Relaxed structures: ZrPtSi2

Films of ZrPtSi2 were cut with (010) or (100) faces. Each has the bulk's composition, and bare surfaces. Indices refer to the conventional cell of the ordered crystal (Pmn21). The in-plane lattice was held at the bulk's, and all atoms relaxed.

The (010) surface of ZrPtSi2 (Pmn21), 11.5 Å film, relaxed in PBEsol:
16
Lattice="5.2925 0 0 0 4.0651 0 0 0 23.4449" pbc="T T F"
Si 4.496 2.033 6.625
Zr 1.88 2.033 6.839
Pt 3.505 0 7.946
Si 0.577 0 8.081
Si 3.401 2.033 9.369
Pt 0.919 2.033 9.574
Si 1.879 0 10.55
Zr 4.512 0 10.992
Zr 1.866 2.033 12.452
Si 4.526 2.033 12.895
Pt 3.565 0 13.871
Si 0.755 0 14.076
Si 3.224 2.033 15.364
Pt 0.859 2.033 15.499
Zr 4.526 0 16.606
Si 1.85 0 16.82
